Relaxed structures: NbIr

Films of NbIr with (100) faces were cut to different thicknesses. Each has the bulk's composition, and bare surfaces. The in-plane lattice was held at the bulk's, and all atoms relaxed.

The (100) surface of NbIr (Pmma), 6.8 Å film, relaxed in r2SCAN:
6
Lattice="2.8603 0 0 0 4.8438 0 0 0 17.5653" pbc="T T F"
Ir 1.43 0.799 6.584
Nb 0 3.218 6.561
Nb 0 0.245 8.783
Ir 1.43 2.648 8.783
Ir 1.43 0.799 10.981
Nb 0 3.218 11.005

The (100) surface of NbIr (Pmma), 6.8 Å film, relaxed in PBEsol:
6
Lattice="2.8396 0 0 0 4.8191 0 0 0 17.5653" pbc="T T F"
Ir 1.42 0.8 6.593
Nb 0 3.211 6.575
Nb 0 0.227 8.783
Ir 1.42 2.623 8.783
Ir 1.42 0.8 10.972
Nb 0 3.211 10.99

The (100) surface of NbIr (Pmma), 13.7 Å film, relaxed in r2SCAN:
12
Lattice="2.8603 0 0 0 4.8438 0 0 0 24.3925" pbc="T T F"
Nb 0 2.534 6.366
Ir 1.43 0.131 6.632
Ir 1.43 2.465 8.625
Nb 0 0.047 8.86
Ir 1.43 0.796 11.057
Nb 0 3.166 11.066
Nb 0 1.678 13.326
Ir 1.43 4.047 13.335
Nb 0 4.797 15.533
Ir 1.43 2.379 15.767
Ir 1.43 4.712 17.76
Nb 0 2.309 18.026

The (100) surface of NbIr (Pmma), 13.7 Å film, relaxed in PBEsol:
12
Lattice="2.8396 0 0 0 4.8191 0 0 0 24.3925" pbc="T T F"
Nb 0 2.576 6.403
Ir 1.42 0.185 6.656
Ir 1.42 2.455 8.656
Nb 0 0.047 8.876
Ir 1.42 0.794 11.068
Nb 0 3.153 11.066
Nb 0 1.666 13.326
Ir 1.42 4.025 13.324
Nb 0 4.772 15.516
Ir 1.42 2.364 15.737
Ir 1.42 4.634 17.736
Nb 0 2.243 17.989

The (100) surface of NbIr (Pmma), 20.5 Å film, relaxed in r2SCAN:
18
Lattice="2.8603 0 0 0 4.8438 0 0 0 31.2197" pbc="T T F"
Nb 0 2.749 6.359
Ir 1.43 0.345 6.614
Ir 1.43 2.636 8.608
Nb 0 0.226 8.852
Ir 1.43 0.993 11.047
Nb 0 3.377 11.021
Nb 0 1.826 13.304
Ir 1.43 4.216 13.328
Ir 1.43 2.434 15.61
Nb 0 4.821 15.61
Nb 0 1.826 17.916
Ir 1.43 4.216 17.892
Ir 1.43 0.993 20.173
Nb 0 3.377 20.198
Nb 0 0.226 22.368
Ir 1.43 2.636 22.612
Ir 1.43 0.345 24.606
Nb 0 2.749 24.861

The (100) surface of NbIr (Pmma), 20.5 Å film, relaxed in PBEsol:
18
Lattice="2.8396 0 0 0 4.8191 0 0 0 31.2197" pbc="T T F"
Nb 0 2.802 6.42
Ir 1.42 0.412 6.652
Ir 1.42 2.608 8.661
Nb 0 0.209 8.882
Nb 0 3.338 11.046
Ir 1.42 0.965 11.072
Nb 0 1.786 13.325
Ir 1.42 4.167 13.337
Ir 1.42 2.416 15.61
Nb 0 4.797 15.61
Nb 0 1.786 17.895
Ir 1.42 4.167 17.883
Ir 1.42 0.965 20.148
Nb 0 3.338 20.173
Nb 0 0.209 22.337
Ir 1.42 2.608 22.559
Ir 1.42 0.412 24.568
Nb 0 2.802 24.799
